Hf3VO8 (Pm)

Hf3VO8 was derived from Ti3VO8 (Pm; itself made from TiO2 by substitution) by replacing Ti by Hf.

How was it computed?
The geometry is from PBEsol (VASP, 520 eV cutoff) under symmetry constraints. Single-point runs followed with the hybrid HSE06 (VASP), r2SCAN (VASP) and MS1 (VASP).

Computing times, on virtual CPUs of a shared Intel Xeon server
Method | k-points | One run
PBEsol (VASP) | 6×9×4 | not given
r2SCAN (VASP) | 6×9×4 | not given
MS1 (VASP) | 6×9×4 | not given
HSE06 (VASP) | 3×5×2 | not given
PBEsol+DMFT (w2dynamics) | 10×6×4 | 21 min on 8 CPUs
One run is the wall time to compute the 12-atom cell from scratch, at fixed geometry with those k-points, plus any analysis of its bands, orbitals and charges, which differs between methods. DMFT's k-points and times are for primitive cells, which can have fewer atoms, and one run covers its bands and all the iterations of its loop.

MS1 is a meta-GGA “made simple”, with one fitted parameter. MS1 typically makes a semiconductor's gap 0.6 eV too narrow. The spins were started parallel, and another order may lie lower.

Where are the atoms?
The crystal is monoclinic (Pm). Its primitive cell in POSCAR format:
Hf3VO8
1.0
6.3168 0 0.0454
0 3.919 0
0.0709 0 9.278
O Hf V
8 3 1
Direct
0.4775 0.5 0.9266
0.7488 0 0.748
0.2418 0.5 0.2599
0.5212 0 0.092
0.9926 0.5 0.5657
0.2526 0 0.7395
0.7614 0.5 0.2671
0.008 0 0.4022
0.4952 0 0.8634
0.5026 0.5 0.151
0.0002 0 0.6245
0.9982 0.5 0.36

Hf has 5 O at 1.91 to 2.13 Å; V has 5 O at 1.74 to 2.00 Å.

What is known of its stability?
The machine-learned potential PET-OMat-S relaxes the crystal into a higher symmetry, or very nearly so.

What does the calculation predict?
Property | Method and value
Band gap (eV) | PBEsol gives 0.10, HSE06 gives 2.54, r2SCAN gives 0.63, MS1 gives 0.94
Formation energy (eV/atom) | PBEsol gives −3.169
Spin moment per atom (μB) | PBEsol gives 0.08, HSE06 gives 0.08, r2SCAN gives 0.08, MS1 gives 0.08
Volume per atom (Å³) | PBEsol gives 19.14

The PBEsol gap is so narrow that the bands may be crossed or inverted. Dynamical mean-field theory (PBEsol+DMFT in w2dynamics; U = 5.8 eV and J = 0.64 eV on V d; a static U of 8 eV on O p) describes the paramagnet at 600 K. Such results depend on U and J, and a gap is typically 0.6 eV off. The paramagnet is an insulator, whose states are 84% V d just below the gap and 81% just above. It has a gap of about 0.5 eV and unscreened d moments of up to 1.0 μB.